Relaxed structures: Hf4ZrN5

Biaxial strain was applied to Hf4ZrN5 in the (0001) plane. Positive strain is tensile. Indices refer to the conventional cell of the ordered crystal (R-3m). On the cubic axes of the simpler crystal in which Zr and Hf aren't told apart, (0001) is of the type {111}. The atoms and the rest of the lattice relaxed, so that the only stress is the imposed one.

Hf4ZrN5 (R-3m), relaxed in PBE (CP2K):
{"group": "R-3m", "cell": {"a": 3.211, "c": 39.41}, "sites": [["Hf", "6c", 0, 0, 0.0997], ["Hf", "6c", 0, 0, 0.3006], ["N", "3a", 0, 0, 0], ["N", "6c", 0, 0, 0.2025], ["N", "6c", 0, 0, 0.3996], ["Zr", "3b", 0, 0, 0.5]]}

Hf4ZrN5 (R-3m), -0.5% biaxial strain in the (0001) plane, relaxed in PBEsol (VASP):
{"group": "R-3m", "cell": {"a": 3.168, "c": 39.196}, "sites": [["Hf", "6c", 0, 0, 0.0998], ["Hf", "6c", 0, 0, 0.3004], ["N", "3a", 0, 0, 0], ["N", "6c", 0, 0, 0.2017], ["N", "6c", 0, 0, 0.3997], ["Zr", "3b", 0, 0, 0.5]]}

Hf4ZrN5 (R-3m), -0.5% biaxial strain in the (0001) plane, relaxed in PBE (CP2K):
{"group": "R-3m", "cell": {"a": 3.195, "c": 39.577}, "sites": [["Hf", "6c", 0, 0, 0.0997], ["Hf", "6c", 0, 0, 0.3005], ["N", "3a", 0, 0, 0], ["N", "6c", 0, 0, 0.2025], ["N", "6c", 0, 0, 0.3996], ["Zr", "3b", 0, 0, 0.5]]}

Hf4ZrN5 (R-3m), -1% biaxial strain in the (0001) plane, relaxed in PBEsol (VASP):
{"group": "R-3m", "cell": {"a": 3.152, "c": 39.37}, "sites": [["Hf", "6c", 0, 0, 0.0998], ["Hf", "6c", 0, 0, 0.3004], ["N", "3a", 0, 0, 0], ["N", "6c", 0, 0, 0.2018], ["N", "6c", 0, 0, 0.3997], ["Zr", "3b", 0, 0, 0.5]]}

Hf4ZrN5 (R-3m), -1% biaxial strain in the (0001) plane, relaxed in PBE (CP2K):
{"group": "R-3m", "cell": {"a": 3.179, "c": 39.746}, "sites": [["Hf", "6c", 0, 0, 0.0996], ["Hf", "6c", 0, 0, 0.3005], ["N", "3a", 0, 0, 0], ["N", "6c", 0, 0, 0.2025], ["N", "6c", 0, 0, 0.3996], ["Zr", "3b", 0, 0, 0.5]]}

Hf4ZrN5 (R-3m), -1.5% biaxial strain in the (0001) plane, relaxed in PBEsol (VASP):
{"group": "R-3m", "cell": {"a": 3.136, "c": 39.549}, "sites": [["Hf", "6c", 0, 0, 0.0997], ["Hf", "6c", 0, 0, 0.3003], ["N", "3a", 0, 0, 0], ["N", "6c", 0, 0, 0.2018], ["N", "6c", 0, 0, 0.3997], ["Zr", "3b", 0, 0, 0.5]]}

Hf4ZrN5 (R-3m), -1.5% biaxial strain in the (0001) plane, relaxed in PBE (CP2K):
{"group": "R-3m", "cell": {"a": 3.163, "c": 39.916}, "sites": [["Hf", "6c", 0, 0, 0.0996], ["Hf", "6c", 0, 0, 0.3005], ["N", "3a", 0, 0, 0], ["N", "6c", 0, 0, 0.2025], ["N", "6c", 0, 0, 0.3996], ["Zr", "3b", 0, 0, 0.5]]}

Hf4ZrN5 (R-3m), -1.5% biaxial strain in the (0001) plane, other dimensions held, relaxed in PBEsol (VASP):
{"group": "R-3m", "cell": {"a": 3.136, "c": 39.024}, "sites": [["Hf", "6c", 0, 0, 0.0998], ["Hf", "6c", 0, 0, 0.3004], ["N", "3a", 0, 0, 0], ["N", "6c", 0, 0, 0.2017], ["N", "6c", 0, 0, 0.3997], ["Zr", "3b", 0, 0, 0.5]]}

Hf4ZrN5 (R-3m), -1.5% biaxial strain in the (0001) plane, other dimensions held, relaxed in PBE (CP2K):
{"group": "R-3m", "cell": {"a": 3.163, "c": 39.406}, "sites": [["Hf", "6c", 0, 0, 0.0996], ["Hf", "6c", 0, 0, 0.3005], ["N", "3a", 0, 0, 0], ["N", "6c", 0, 0, 0.2024], ["N", "6c", 0, 0, 0.3996], ["Zr", "3b", 0, 0, 0.5]]}
